Tetragonal Ni2CuIn from first principles

This crystal was derived from Ni2CuAl (I-4m2) by replacing Al by In.

The DFT code relaxed the cell in r2SCAN, with the DFT code's soft PAW datasets, plane waves to 500 eV, Gaussian smearing of 0.1 eV. A copy was also relaxed with PBEsol.

Computing times, on virtual CPUs of a shared AMD EPYC server
Method | k-points | One run
r2SCAN | 14×14×14 | 83 s on 1 CPU
PBEsol | 14×14×14 | 58 s on 1 CPU
HSE06 | 11×11×11 | 57 s on 8 CPUs
One run is the wall time to compute the 4-atom cell from scratch, at fixed geometry with those k-points, plus any analysis of its bands, orbitals and charges, which differs between methods.

The properties listed below are for a state with no moment on Ni. The plasma energy is the unscreened one, from the bands' slopes on the Fermi surface, which was sampled on a fine grid of its own, and not on the k-mesh. It is not the plasmon's energy, which is shifted by transitions between bands. Among metals that have been measured, Drude fits to optical data mostly come within 10% of such values for simple and noble metals. They are up to about 40% lower for transition metals and their compounds, and lower still for strongly correlated ones. The mean over directions is a root mean square. The resistivity is only the part that phonons cause in a perfect, ordered crystal, by the Boltzmann equation with harmonic phonons and no thermal expansion. In tests, half of 74 compounds measured 1.1 to 2 times r2SCAN's value, or 1.2 to 2.1 times PBEsol's, in part from their defects. A quarter measured more, carbides often several times as much, and a few about a third less than was computed. The mean over directions is the inverse of the mean conductivity, and is near a polycrystal's value.

Property | Method and value
Formation energy (eV/atom) | r2SCAN gives −0.010, PBEsol gives −0.039
Volume per atom (Å³) | r2SCAN gives 12.94, PBEsol gives 12.79
Resistivity from phonons at 300 K (mean over directions), in μΩ cm | r2SCAN gives 7.18, PBEsol gives 6.92
Drude plasma energy (mean over directions), in eV | r2SCAN gives 5.65, PBEsol gives 5.57

It has no band gap in r2SCAN, and the states at the Fermi level are mainly Ni d. It has none in HSE06 either.

At 0 K, r2SCAN finds no imaginary vibration in a supercell of 500 atoms.

The crystal is tetragonal (I-4m2). Its primitive cell in extended XYZ format, in Å:
4
Lattice="-1.8794 1.8794 3.6645 1.8794 -1.8794 3.6645 1.8794 1.8794 -3.6645" pbc="T T T"
In 0 1.879 1.832
Ni 0 0 0
Ni 1.879 0 1.832
Cu 0 0 3.665